Relaxed structures: Ru3RhAl4

Films of Ru3RhAl4 with (110) faces were cut to different thicknesses. Each has the bulk's composition, and bare surfaces. The in-plane lattice was held at the bulk's, and all atoms relaxed.

Ru3RhAl4 (P4/mmm), relaxed in PBEsol:
{"group": "P4/mmm", "cell": {"a": 2.972, "c": 11.911}, "sites": [["Al", "2h", 0.5, 0.5, 0.1245], ["Al", "2h", 0.5, 0.5, 0.3723], ["Rh", "1b", 0, 0, 0.5], ["Ru", "1a", 0, 0, 0], ["Ru", "2g", 0, 0, 0.2499]]}

The (110) surface of Ru3RhAl4 (P4/mmm), 4.2 Å film, relaxed in r2SCAN:
16
Lattice="11.9377 0 0 0 4.2119 0 0 0 15.1018" pbc="T T F"
Al 4.476 0 6.53
Al 7.462 0 6.53
Ru 0 2.106 6.473
Ru 2.974 2.106 6.518
Rh 5.969 2.106 6.526
Ru 8.964 2.106 6.518
Al 1.478 0 6.554
Al 10.459 0 6.554
Al 1.478 2.106 8.548
Al 10.459 2.106 8.548
Ru 0 0 8.628
Ru 2.974 0 8.584
Rh 5.969 0 8.576
Ru 8.964 0 8.584
Al 4.476 2.106 8.572
Al 7.462 2.106 8.572

The (110) surface of Ru3RhAl4 (P4/mmm), 4.2 Å film, relaxed in PBEsol:
16
Lattice="11.9114 0 0 0 4.2035 0 0 0 15.1018" pbc="T T F"
Al 1.473 0 6.496
Al 4.464 0 6.491
Al 7.447 0 6.491
Al 10.438 0 6.496
Ru 0 2.102 6.503
Ru 2.949 2.102 6.541
Rh 5.956 2.102 6.548
Ru 8.962 2.102 6.541
Ru 0 0 8.598
Ru 2.949 0 8.56
Rh 5.956 0 8.554
Ru 8.962 0 8.56
Al 1.473 2.102 8.606
Al 4.464 2.102 8.611
Al 7.447 2.102 8.611
Al 10.438 2.102 8.606

The (110) surface of Ru3RhAl4 (P4/mmm), 6.3 Å film, relaxed in r2SCAN:
24
Lattice="11.9377 0 0 0 4.2119 0 0 0 17.2035" pbc="T T F"
Al 1.483 0 6.535
Al 4.445 0 6.518
Al 7.492 0 6.518
Al 10.454 0 6.535
Ru 0 2.106 6.496
Ru 2.968 2.106 6.507
Ru 8.97 2.106 6.507
Rh 5.969 2.106 6.589
Ru 0 0 8.602
Ru 2.988 0 8.602
Rh 5.969 0 8.602
Ru 8.949 0 8.602
Al 1.489 2.106 8.602
Al 4.429 2.106 8.602
Al 7.509 2.106 8.602
Al 10.449 2.106 8.602
Rh 5.969 2.106 10.614
Al 1.483 0 10.668
Al 4.445 0 10.686
Al 7.492 0 10.686
Al 10.454 0 10.668
Ru 0 2.106 10.707
Ru 2.968 2.106 10.696
Ru 8.97 2.106 10.696

The (110) surface of Ru3RhAl4 (P4/mmm), 6.3 Å film, relaxed in PBEsol:
24
Lattice="11.9114 0 0 0 4.2035 0 0 0 17.2035" pbc="T T F"
Al 1.478 0 6.508
Al 4.44 0 6.5
Al 7.471 0 6.5
Al 10.433 0 6.508
Ru 0 2.102 6.521
Ru 2.96 2.102 6.534
Ru 8.951 2.102 6.534
Rh 5.956 2.102 6.595
Ru 0 0 8.602
Ru 2.973 0 8.602
Rh 5.956 0 8.602
Ru 8.938 0 8.602
Al 1.483 2.102 8.602
Al 4.431 2.102 8.602
Al 7.48 2.102 8.602
Al 10.429 2.102 8.602
Rh 5.956 2.102 10.609
Al 1.478 0 10.696
Al 4.44 0 10.704
Al 7.471 0 10.704
Al 10.433 0 10.696
Ru 0 2.102 10.682
Ru 2.96 2.102 10.67
Ru 8.951 2.102 10.67

The (110) surface of Ru3RhAl4 (P4/mmm), 8.4 Å film, relaxed in r2SCAN:
32
Lattice="11.9377 0 0 0 4.2119 0 0 0 19.3053" pbc="T T F"
Al 1.477 0 6.523
Al 4.451 0 6.512
Al 7.487 0 6.512
Al 10.461 0 6.523
Ru 0 2.106 6.492
Ru 2.962 2.106 6.497
Ru 8.976 2.106 6.497
Rh 5.969 2.106 6.585
Ru 0 0 8.619
Ru 2.989 0 8.615
Rh 5.969 0 8.631
Ru 8.949 0 8.615
Al 1.49 2.106 8.597
Al 4.429 2.106 8.587
Al 7.509 2.106 8.587
Al 10.448 2.106 8.597
Al 1.49 0 10.708
Al 4.429 0 10.719
Al 7.509 0 10.719
Al 10.448 0 10.708
Ru 0 2.106 10.687
Ru 2.989 2.106 10.691
Rh 5.969 2.106 10.674
Ru 8.949 2.106 10.691
Rh 5.969 0 12.72
Ru 0 0 12.814
Ru 2.962 0 12.808
Ru 8.976 0 12.808
Al 1.477 2.106 12.782
Al 4.451 2.106 12.793
Al 7.487 2.106 12.793
Al 10.461 2.106 12.782

The (110) surface of Ru3RhAl4 (P4/mmm), 8.4 Å film, relaxed in PBEsol:
32
Lattice="11.9114 0 0 0 4.2035 0 0 0 19.3053" pbc="T T F"
Al 1.476 0 6.5
Al 4.45 0 6.49
Al 7.462 0 6.49
Al 10.436 0 6.5
Ru 0 2.102 6.52
Ru 2.951 2.102 6.527
Ru 8.96 2.102 6.527
Rh 5.956 2.102 6.598
Ru 0 0 8.613
Ru 2.982 0 8.61
Rh 5.956 0 8.627
Ru 8.93 0 8.61
Al 1.486 2.102 8.612
Al 4.43 2.102 8.599
Al 7.481 2.102 8.599
Al 10.425 2.102 8.612
Al 1.486 0 10.693
Al 4.43 0 10.707
Al 7.481 0 10.707
Al 10.425 0 10.693
Ru 0 2.102 10.692
Ru 2.982 2.102 10.695
Rh 5.956 2.102 10.678
Ru 8.93 2.102 10.695
Rh 5.956 0 12.708
Ru 0 0 12.786
Ru 2.951 0 12.778
Ru 8.96 0 12.778
Al 1.476 2.102 12.806
Al 4.45 2.102 12.815
Al 7.462 2.102 12.815
Al 10.436 2.102 12.806

The (110) surface of Ru3RhAl4 (P4/mmm), 10.5 Å film, relaxed in r2SCAN:
40
Lattice="11.9377 0 0 0 4.2119 0 0 0 21.4071" pbc="T T F"
Al 1.482 0 6.528
Al 4.454 0 6.515
Al 7.483 0 6.515
Al 10.456 0 6.528
Ru 0 2.106 6.511
Ru 2.966 2.106 6.497
Ru 8.972 2.106 6.497
Rh 5.969 2.106 6.585
Ru 0 0 8.624
Ru 2.987 0 8.609
Rh 5.969 0 8.634
Ru 8.951 0 8.609
Al 1.5 2.106 8.596
Al 4.436 2.106 8.588
Al 7.502 2.106 8.588
Al 10.438 2.106 8.596
Al 1.503 0 10.704
Al 4.434 0 10.704
Al 7.504 0 10.704
Al 10.435 0 10.704
Ru 0 2.106 10.704
Ru 2.995 2.106 10.704
Rh 5.969 2.106 10.704
Ru 8.943 2.106 10.704
Ru 0 0 12.783
Ru 2.987 0 12.798
Rh 5.969 0 12.773
Ru 8.951 0 12.798
Al 1.5 2.106 12.811
Al 4.436 2.106 12.819
Al 7.502 2.106 12.819
Al 10.438 2.106 12.811
Rh 5.969 2.106 14.822
Al 1.482 0 14.879
Al 4.454 0 14.892
Al 7.483 0 14.892
Al 10.456 0 14.879
Ru 0 2.106 14.896
Ru 2.966 2.106 14.91
Ru 8.972 2.106 14.91

The (110) surface of Ru3RhAl4 (P4/mmm), 10.5 Å film, relaxed in PBEsol:
40
Lattice="11.9114 0 0 0 4.2035 0 0 0 21.4071" pbc="T T F"
Al 1.473 0 6.505
Al 4.45 0 6.499
Al 7.461 0 6.499
Al 10.438 0 6.505
Ru 0 2.102 6.529
Ru 2.953 2.102 6.526
Ru 8.958 2.102 6.526
Rh 5.956 2.102 6.597
Ru 0 0 8.626
Ru 2.977 0 8.61
Rh 5.956 0 8.635
Ru 8.934 0 8.61
Al 1.491 2.102 8.608
Al 4.435 2.102 8.598
Al 7.476 2.102 8.598
Al 10.42 2.102 8.608
Al 1.496 0 10.704
Al 4.43 0 10.704
Al 7.481 0 10.704
Al 10.415 0 10.704
Ru 0 2.102 10.704
Ru 2.987 2.102 10.704
Rh 5.956 2.102 10.704
Ru 8.924 2.102 10.704
Ru 0 0 12.781
Ru 2.977 0 12.797
Rh 5.956 0 12.772
Ru 8.934 0 12.797
Al 1.491 2.102 12.799
Al 4.435 2.102 12.809
Al 7.476 2.102 12.809
Al 10.42 2.102 12.799
Rh 5.956 2.102 14.81
Al 1.473 0 14.902
Al 4.45 0 14.908
Al 7.461 0 14.908
Al 10.438 0 14.902
Ru 0 2.102 14.878
Ru 2.953 2.102 14.881
Ru 8.958 2.102 14.881
